Cubic Zr3Ga from first principles

Zr3Ga was modelled from Ti3Ga (Pm-3n) by replacing Ti by Zr.

r2SCAN: meta-GGA DFT (our DFT code), gave the structure
HSE06: hybrid DFT (our DFT code), relaxed for itself
PBEsol: plane-wave DFT (our DFT code), relaxed for itself

Computing times, on virtual CPUs of a shared AMD EPYC server
Method | k-points | One run
r2SCAN (our DFT code) | 7×7×7 | 35 s on 1 CPU
PBEsol (our DFT code) | 7×7×7 | 14 s on 1 CPU
SCAN (VASP) | 7×7×7 | not given
HSE06 (our DFT code) | 6×6×6 | 69 s on 6 CPUs
One run is the wall time to compute the 8-atom cell from scratch, at fixed geometry with those k-points, plus any analysis of its bands, orbitals and charges, which differs between methods.

The resistivity is only the part that phonons cause in a perfect, ordered crystal, by the Boltzmann equation with harmonic phonons and no thermal expansion. In tests, half of 74 compounds measured 1.1 to 2 times r2SCAN's value, or 1.2 to 2.1 times PBEsol's, in part from their defects. A quarter measured more, carbides often several times as much, and a few about a third less than was computed. With a mean free path under about 3 nm a real metal's resistivity begins to saturate. That is left out, and may be why PBEsol puts titanium's and vanadium's about 25% high. Vanadium's is 60% high in r2SCAN, which makes its coupling too strong. HSE06 tends to make a metal's bands too wide and its moments too large, so a GGA is often nearer to measurement.

data_Zr3Ga
_symmetry_space_group_name_H-M 'Pm-3n'
_symmetry_Int_Tables_number 223
_cell_length_a 5.5
_cell_length_b 5.5
_cell_length_c 5.5
_cell_angle_alpha 90
_cell_angle_beta 90
_cell_angle_gamma 90
loop_
_atom_site_label
_atom_site_fract_x
_atom_site_fract_y
_atom_site_fract_z
Zr1 0 0.5 0.25
Ga1 0 0 0

At 0 K, r2SCAN finds no imaginary vibration in a supercell of 64 atoms.

Formation energy (eV/atom): r2SCAN gives −0.335, HSE06 gives −0.302, PBEsol gives −0.344
Volume per atom (Å³): r2SCAN gives 20.80, HSE06 gives 20.78, PBEsol gives 20.05
Resistivity from phonons at 300 K (mean over directions), in μΩ cm: r2SCAN gives 56.4, PBEsol gives 54.0
Bulk modulus (GPa): HSE06 gives 106, PBEsol gives 109

It has no band gap in r2SCAN, and the states at the Fermi level are mainly Zr d. It has none in HSE06 either.